Relaxed structures: C2N2O6S2

In C2N2O6S2 at 6 GPa, every N atom was replaced by P, As, Sb or Bi. Each began in the structure of C2N2O6S2, and the atoms and the lattice relaxed at 6 GPa within its symmetry.

C2N2O6S2 (C2/c), at 6 GPa, relaxed in r2SCAN+D4+SOC (our DFT code):
{"group": "C2/c", "cell": {"a": 6.328, "b": 7.326, "c": 10.927, "beta": 94.4}, "sites": [["C", "8f", 0.0754, 0.0607, 0.4711], ["N", "8f", 0.2341, 0.437, 0.4812], ["O", "8f", 0.0128, 0.149, 0.1218], ["O", "8f", 0.0929, 0.2776, 0.8771], ["O", "8f", 0.2127, 0.4686, 0.2507], ["S", "8f", 0.2235, 0.4309, 0.8612]]}

C2N2O6S2 (C2/c), at 6 GPa, relaxed in optB88-vdW (SIESTA):
{"group": "C2/c", "cell": {"a": 6.346, "b": 7.285, "c": 10.98, "beta": 93.43}, "sites": [["C", "8f", 0.0772, 0.0608, 0.4689], ["N", "8f", 0.2258, 0.4386, 0.4871], ["O", "8f", 0.0081, 0.1534, 0.1242], ["O", "8f", 0.0816, 0.2742, 0.8744], ["O", "8f", 0.2114, 0.4575, 0.2516], ["S", "8f", 0.216, 0.4325, 0.8614]]}

C2P2O6S2 (C2/c), at 6 GPa, relaxed in r2SCAN+D3(BJ) (our DFT code):
{"group": "C2/c", "cell": {"a": 7.724, "b": 6.871, "c": 11.373, "beta": 96.29}, "sites": [["C", "8f", 0.0261, 0.0589, 0.4585], ["O", "8f", 0.0923, 0.1501, 0.1203], ["O", "8f", 0.0924, 0.3027, 0.8688], ["O", "8f", 0.2053, 0.4014, 0.2799], ["P", "8f", 0.247, 0.396, 0.5468], ["S", "8f", 0.215, 0.4582, 0.8731]]}

C2P2O6S2 (C2/c), at 6 GPa, relaxed in rVV10 (our DFT code):
{"group": "C2/c", "cell": {"a": 7.768, "b": 6.953, "c": 11.331, "beta": 95.23}, "sites": [["C", "8f", 0.0265, 0.0595, 0.4582], ["O", "8f", 0.0891, 0.3026, 0.8685], ["O", "8f", 0.0899, 0.1547, 0.1195], ["O", "8f", 0.2078, 0.4018, 0.2787], ["P", "8f", 0.2463, 0.3946, 0.5507], ["S", "8f", 0.2132, 0.4579, 0.8739]]}

C2P2O6S2 (C2/c), at 6 GPa, relaxed in r2SCAN+D4+SOC (our DFT code):
{"group": "C2/c", "cell": {"a": 7.727, "b": 6.874, "c": 11.378, "beta": 96.28}, "sites": [["C", "8f", 0.0261, 0.0589, 0.4586], ["O", "8f", 0.0922, 0.1501, 0.1202], ["O", "8f", 0.0926, 0.3029, 0.8689], ["O", "8f", 0.2055, 0.4015, 0.28], ["P", "8f", 0.2471, 0.396, 0.5468], ["S", "8f", 0.2152, 0.4582, 0.8732]]}

C2P2O6S2 (C2/c), at 6 GPa, relaxed in HSE06+D3(BJ) (our DFT code):
{"group": "C2/c", "cell": {"a": 7.708, "b": 6.888, "c": 11.248, "beta": 95.42}, "sites": [["C", "8f", 0.0257, 0.0579, 0.4576], ["O", "8f", 0.0921, 0.14, 0.1243], ["O", "8f", 0.0966, 0.3054, 0.8724], ["O", "8f", 0.2008, 0.3978, 0.2817], ["P", "8f", 0.2474, 0.3938, 0.5483], ["S", "8f", 0.2168, 0.4616, 0.8748]]}

C2As2O6S2 (C2/c), at 6 GPa, relaxed in r2SCAN+D3(BJ) (our DFT code):
{"group": "C2/c", "cell": {"a": 7.894, "b": 6.998, "c": 11.449, "beta": 97.97}, "sites": [["As", "8f", 0.2438, 0.3993, 0.5587], ["C", "8f", 0.0204, 0.0573, 0.4575], ["O", "8f", 0.0908, 0.2926, 0.8637], ["O", "8f", 0.1007, 0.1566, 0.1145], ["O", "8f", 0.2001, 0.4104, 0.2838], ["S", "8f", 0.2086, 0.4487, 0.8759]]}

C2As2O6S2 (C2/c), at 6 GPa, relaxed in rVV10 (our DFT code):
{"group": "C2/c", "cell": {"a": 7.947, "b": 7.076, "c": 11.371, "beta": 96.29}, "sites": [["As", "8f", 0.2434, 0.3953, 0.5665], ["C", "8f", 0.0201, 0.0575, 0.4566], ["O", "8f", 0.0884, 0.292, 0.8629], ["O", "8f", 0.0988, 0.1585, 0.1146], ["O", "8f", 0.2005, 0.4067, 0.2859], ["S", "8f", 0.206, 0.4492, 0.879]]}

C2As2O6S2 (C2/c), at 6 GPa, relaxed in r2SCAN+D4+SOC (our DFT code):
{"group": "C2/c", "cell": {"a": 7.898, "b": 6.999, "c": 11.455, "beta": 98.08}, "sites": [["As", "8f", 0.2442, 0.3993, 0.5587], ["C", "8f", 0.0202, 0.0575, 0.4577], ["O", "8f", 0.0906, 0.2928, 0.8639], ["O", "8f", 0.101, 0.1573, 0.114], ["O", "8f", 0.2004, 0.4107, 0.284], ["S", "8f", 0.2088, 0.4485, 0.876]]}

C2As2O6S2 (C2/c), at 6 GPa, relaxed in HSE06+D3(BJ) (our DFT code):
{"group": "C2/c", "cell": {"a": 7.891, "b": 6.976, "c": 11.364, "beta": 97.68}, "sites": [["As", "8f", 0.2452, 0.3975, 0.5605], ["C", "8f", 0.0197, 0.0572, 0.4571], ["O", "8f", 0.0923, 0.2954, 0.8661], ["O", "8f", 0.1025, 0.1519, 0.1161], ["O", "8f", 0.198, 0.4075, 0.2859], ["S", "8f", 0.2099, 0.4509, 0.8778]]}

C2Sb2O6S2 (C2/c), at 6 GPa, relaxed in r2SCAN+D3(BJ) (our DFT code):
{"group": "C2/c", "cell": {"a": 7.83, "b": 7.726, "c": 11.652, "beta": 98.7}, "sites": [["C", "8f", 0.0248, 0.0589, 0.4644], ["O", "8f", 0.088, 0.1854, 0.083], ["O", "8f", 0.1045, 0.2613, 0.8549], ["O", "8f", 0.1987, 0.2014, 0.2855], ["S", "8f", 0.2378, 0.3756, 0.8239], ["Sb", "8f", 0.214, 0.4083, 0.5549]]}

C2Sb2O6S2 (C2/c), at 6 GPa, relaxed in rVV10 (our DFT code):
{"group": "C2/c", "cell": {"a": 7.869, "b": 7.606, "c": 11.963, "beta": 98.2}, "sites": [["C", "8f", 0.0244, 0.059, 0.464], ["O", "8f", 0.0878, 0.1883, 0.0826], ["O", "8f", 0.0988, 0.269, 0.854], ["O", "8f", 0.1983, 0.2062, 0.2848], ["S", "8f", 0.2374, 0.3804, 0.8216], ["Sb", "8f", 0.2122, 0.4119, 0.5571]]}

C2Sb2O6S2 (C2/c), at 6 GPa, relaxed in r2SCAN+D4+SOC (our DFT code):
{"group": "C2/c", "cell": {"a": 7.83, "b": 7.731, "c": 11.653, "beta": 98.72}, "sites": [["C", "8f", 0.0246, 0.059, 0.4645], ["O", "8f", 0.0879, 0.1854, 0.083], ["O", "8f", 0.1047, 0.2612, 0.8549], ["O", "8f", 0.1987, 0.2009, 0.2855], ["S", "8f", 0.2377, 0.3756, 0.8239], ["Sb", "8f", 0.2142, 0.4085, 0.5546]]}

C2Sb2O6S2 (C2/c), at 6 GPa, relaxed in HSE06+D3(BJ) (our DFT code):
{"group": "C2/c", "cell": {"a": 7.787, "b": 7.663, "c": 11.616, "beta": 98.67}, "sites": [["C", "8f", 0.0251, 0.0583, 0.4641], ["O", "8f", 0.0873, 0.1844, 0.0855], ["O", "8f", 0.1052, 0.2632, 0.8562], ["O", "8f", 0.2017, 0.1999, 0.286], ["S", "8f", 0.2388, 0.3769, 0.8244], ["Sb", "8f", 0.2126, 0.4086, 0.5543]]}

C2Sb2O6S2 (C2/c), at 6 GPa, relaxed in optB88-vdW (SIESTA):
{"group": "C2/c", "cell": {"a": 7.861, "b": 7.544, "c": 12.001, "beta": 98.05}, "sites": [["C", "8f", 0.0244, 0.0597, 0.4624], ["O", "8f", 0.0887, 0.1928, 0.0811], ["O", "8f", 0.0938, 0.2688, 0.8547], ["O", "8f", 0.1975, 0.2156, 0.285], ["S", "8f", 0.2357, 0.3792, 0.8202], ["Sb", "8f", 0.2107, 0.413, 0.5575]]}
